Orthorhombic LaCo2Ni2Zn from first principles

LaCo2Ni2Zn was derived from LaNi4Zn (P-6m2) by replacing 50% of the Ni by Co in an ordered pattern.

How was it computed?
Structure relaxed by PBEsol in the program Quantum ESPRESSO. Also run on that structure: SCAN (VASP). Relaxed separately: the machine-learned potential PET-OMat-S.

Computing times, on virtual CPUs of a shared server
Method | k-points | One run
PBEsol (Quantum ESPRESSO) | 8×8×4 | 8.4 min on 16 CPUs
SCAN (VASP) | 8×8×4 | not given
PET-OMat-S | n/a | under 1 s on 1 CPU
One run is the wall time to compute the 12-atom cell from scratch, at fixed geometry with those k-points, plus any analysis of its bands, orbitals and charges, which differs between methods.

The density of states is a broadened average over interpolated bands, and can be 20% or more from the value at the Fermi level itself. The spins were started parallel, and another order may lie lower.

Where are the atoms?
The crystal is orthorhombic (Ama2). Its primitive cell in fractional coordinates:
a, b, c = 5.087, 4.989, 7.828 Å; α, β, γ = 90°, 90°, 120.65°
Ni 0.3297 0.6594 0
Ni 0.3297 0.6594 0.5
Ni 0.6657 0.8342 0.75
Ni 0.1685 0.8342 0.25
Co 0.6583 0.832 0.25
Co 0.1738 0.832 0.75
Co 0.1652 0.341 0.25
Co 0.1758 0.341 0.75
Zn 0.0012 0.0024 0
Zn 0.0012 0.0024 0.5
La 0.6655 0.3309 0
La 0.6655 0.3309 0.5

What does the calculation predict?
Property | PBEsol | PET-OMat-S | SCAN
Formation energy (eV/atom) | −0.146 | −0.180 | n/a
Spin moment per atom (μB) | 0.42 | n/a | 0.50
Volume per atom (Å³) | 14.24 | 14.95 | n/a
Bulk modulus (GPa) | n/a | 117 | n/a
Density of states within 0.4 eV of E_F (states/eV per atom) | 1.04 | n/a | 0.69

It has no band gap in PBEsol, and the states at the Fermi level are mainly Co d and Ni d.

What is known of its stability?
At 0 K, PET-OMat-S finds no imaginary vibration in a supercell of 48 atoms. Its PBEsol energy of mixing from LaNi4Zn and LaCo4Zn in the P-6m2 structure is +28 meV/atom.